Relaxed structures: GeAsSe

In a sheet of GeAsSe, every Ge atom was replaced by Sn or Pb. Each began in the structure of GeAsSe, and the atoms and the in-plane lattice relaxed within its symmetry.

A sheet of GeAsSe, relaxed in PBE+D3(BJ) (CP2K):
12
Lattice="0 -10.26 0 5.041 0 0 0 0 16.347" pbc="T T F"
Se 0.354 -8.624 6.451
Se 2.166 -1.636 6.451
As 2.893 -6 6.76
As 4.669 -4.26 6.76
Ge 1.26 0 7.922
Ge 4 -7.695 8.173
Ge 3.561 -2.565 8.173
Ge 1.26 -5.13 8.425
As 2.893 -9.39 9.587
As 4.669 -0.87 9.587
Se 0.354 -6.766 9.896
Se 2.166 -3.494 9.896

A sheet of SnAsSe, relaxed in r2SCAN (VASP):
12
Lattice="0 -10.9481 0 5.3918 0 0 0 0 16.6311" pbc="T T F"
Se 0.433 -9.148 6.498
Se 2.263 -1.8 6.498
As 3.16 -6.323 6.841
As 4.928 -4.625 6.841
Sn 1.348 0 8.033
Sn 4.266 -8.211 8.316
Sn 3.822 -2.737 8.316
Sn 1.348 -5.474 8.598
As 3.16 -10.099 9.79
As 4.928 -0.849 9.79
Se 0.433 -7.274 10.133
Se 2.263 -3.674 10.133

A sheet of SnAsSe, relaxed in PBEsol (VASP):
12
Lattice="0 -10.8449 0 5.3442 0 0 0 0 16.6311" pbc="T T F"
Se 0.454 -9.03 6.492
Se 2.218 -1.815 6.492
As 3.118 -6.27 6.824
As 4.898 -4.575 6.824
Sn 1.336 0 8.032
Sn 4.223 -8.134 8.316
Sn 3.793 -2.711 8.316
Sn 1.336 -5.422 8.599
As 3.118 -9.997 9.807
As 4.898 -0.848 9.807
Se 0.454 -7.237 10.139
Se 2.218 -3.608 10.139

A sheet of SnAsSe, relaxed in PBE+D3(BJ) (CP2K):
12
Lattice="0 -10.9666 0 5.3556 0 0 0 0 16.6311" pbc="T T F"
Se 0.44 -9.135 6.457
Se 2.238 -1.831 6.457
As 3.117 -6.334 6.814
As 4.916 -4.633 6.814
Sn 1.339 0 8.004
Sn 4.225 -8.225 8.316
Sn 3.809 -2.742 8.316
Sn 1.339 -5.483 8.627
As 3.117 -10.116 9.817
As 4.916 -0.851 9.817
Se 0.44 -7.315 10.174
Se 2.238 -3.652 10.174

A sheet of PbAsSe, relaxed in r2SCAN (VASP):
12
Lattice="0 -11.4703 0 5.5028 0 0 0 0 16.7141" pbc="T T F"
Se 0.508 -9.536 6.498
Se 2.243 -1.934 6.498
As 3.275 -6.563 6.821
As 4.979 -4.908 6.821
Pb 1.376 0 8.045
Pb 4.323 -8.603 8.357
Pb 3.931 -2.868 8.357
Pb 1.376 -5.735 8.67
As 3.275 -10.643 9.893
As 4.979 -0.828 9.893
Se 0.508 -7.669 10.216
Se 2.243 -3.801 10.216

A sheet of PbAsSe, relaxed in PBEsol (VASP):
12
Lattice="0 -11.364 0 5.4361 0 0 0 0 16.7141" pbc="T T F"
Se 0.522 -9.411 6.491
Se 2.196 -1.953 6.491
As 3.214 -6.51 6.823
As 4.94 -4.854 6.823
Pb 1.359 0 8.023
Pb 4.265 -8.523 8.357
Pb 3.889 -2.841 8.357
Pb 1.359 -5.682 8.692
As 3.214 -10.536 9.891
As 4.94 -0.828 9.891
Se 0.522 -7.635 10.223
Se 2.196 -3.729 10.223

A sheet of PbAsSe, relaxed in PBE+D3(BJ) (CP2K):
12
Lattice="0 -11.4802 0 5.4407 0 0 0 0 16.7141" pbc="T T F"
Se 0.507 -9.508 6.449
Se 2.214 -1.973 6.449
As 3.204 -6.57 6.806
As 4.957 -4.91 6.806
Pb 1.36 0 7.992
Pb 4.26 -8.61 8.357
Pb 3.901 -2.87 8.357
Pb 1.36 -5.74 8.722
As 3.204 -10.65 9.908
As 4.957 -0.83 9.908
Se 0.507 -7.713 10.265
Se 2.214 -3.768 10.265

A sheet of SnAsSe, held on the lattice of GeAsSe, relaxed in r2SCAN (VASP):
12
Lattice="0 -10.2518 0 5.0686 0 0 0 0 16.347" pbc="T T F"
Se 0.364 -8.559 6.3
Se 2.171 -1.693 6.3
As 2.899 -5.945 6.578
As 4.704 -4.306 6.578
Sn 1.267 0 7.909
Sn 3.931 -7.689 8.173
Sn 3.671 -2.563 8.173
Sn 1.267 -5.126 8.438
As 2.899 -9.432 9.769
As 4.704 -0.819 9.769
Se 0.364 -6.819 10.047
Se 2.171 -3.433 10.047

A sheet of SnAsSe, held on the lattice of GeAsSe, relaxed in PBEsol (VASP):
12
Lattice="0 -10.1774 0 5.0351 0 0 0 0 16.347" pbc="T T F"
Se 0.399 -8.455 6.299
Se 2.119 -1.723 6.299
As 2.864 -5.909 6.562
As 4.689 -4.269 6.562
Sn 1.259 0 7.907
Sn 3.9 -7.633 8.173
Sn 3.652 -2.544 8.173
Sn 1.259 -5.089 8.44
As 2.864 -9.357 9.785
As 4.689 -0.82 9.785
Se 0.399 -6.811 10.048
Se 2.119 -3.366 10.048

A sheet of SnAsSe, held on the lattice of GeAsSe, relaxed in PBE+D3(BJ) (CP2K):
12
Lattice="0 -10.2601 0 5.0409 0 0 0 0 16.347" pbc="T T F"
Se 0.371 -8.53 6.254
Se 2.149 -1.731 6.254
As 2.856 -5.946 6.563
As 4.706 -4.314 6.563
Sn 1.26 0 7.865
Sn 3.9 -7.695 8.173
Sn 3.661 -2.565 8.173
Sn 1.26 -5.13 8.482
As 2.856 -9.444 9.784
As 4.706 -0.816 9.784
Se 0.371 -6.861 10.093
Se 2.149 -3.4 10.093
